Tetragonal VCuCd2 from first principles

VCuCd2 was derived from VCuGa2 (P4/mmm) by replacing Ga by Cd.

We optimised the atoms and lattice with plane-wave PBEsol in VASP, keeping the symmetry. We then ran LDA (GPAW) on the result. For comparison we relaxed it with the machine-learned potential PET-OMat-S and r2SCAN (VASP).

Computing times, on virtual CPUs of a shared Intel Xeon server
Method | k-points | One run
PBEsol (VASP) | 9×9×10 | not given
LDA (GPAW) | 9×9×10 | 4.8 min on 2 CPUs
r2SCAN (VASP) | 9×9×10 | not given
PET-OMat-S | n/a | under 1 s on 1 CPU
PBEsol+DMFT (w2dynamics) | 14×14×14 | not given
One run is the wall time to compute the 4-atom cell from scratch, at fixed geometry with those k-points, plus any analysis of its bands, orbitals and charges, which differs between methods. DMFT's k-points and times are for primitive cells, which can have fewer atoms, and one run covers its bands and all the iterations of its loop.

The Fermi velocity is from interpolated bands, which at times puts it 10 to 20% too low. The density of states is a broadened average over interpolated bands, and can be 20% or more from the value at the Fermi level itself. Bulk VCuCd2 was computed with parallel spins. At its relaxed geometry under PBEsol, the lower of two antiparallel starts ends about 155 meV per magnetic atom lower, so the moment, gap and stability given are not the ground state's.

Property | PBEsol | PET-OMat-S | r2SCAN | LDA
Formation energy (eV/atom) | 0.313 | 0.288 | n/a | n/a
Spin moment per atom (μB) | 0.49 | n/a | 0.72 | 0.43
Volume per atom (Å³) | 16.44 | 17.51 | n/a | n/a
Bulk modulus (GPa) | 96 | 76 | n/a | n/a
Density of states at E_F (states/eV per atom) | 0.82 | n/a | 0.52 | 0.91
Shear modulus (GPa) | 41 | 32 | n/a | n/a
Debye temperature from elasticity (K) | 285 | 257 | n/a | n/a
Mean Fermi velocity (10⁵ m/s) | 2.9 | n/a | 5.0 | 2.8

It has no band gap in PBEsol, and the states at the Fermi level are mainly V d. Dynamical mean-field theory (PBEsol+DMFT in w2dynamics; U = 4.9 eV and J = 0.64 eV on V d) describes the paramagnet at 600 K. Such results depend on U and J. The paramagnet is a bad metal, in which d electrons of V scatter too strongly to form quasiparticles, so it has no mass enhancement. It has unscreened d moments of up to 3.5 μB.

At 0 K, PET-OMat-S finds no imaginary vibration in a supercell of 32 atoms. In PBEsol it is unstable against its elements.

{"space_group": "P4/mmm (No. 123)", "abc_angstrom": [4.068, 4.068, 3.975], "angles": [90, 90, 90], "sites": [["V", "1a", 0, 0, 0], ["Cu", "1c", 0.5, 0.5, 0], ["Cd", "2e", 0, 0.5, 0.5]]}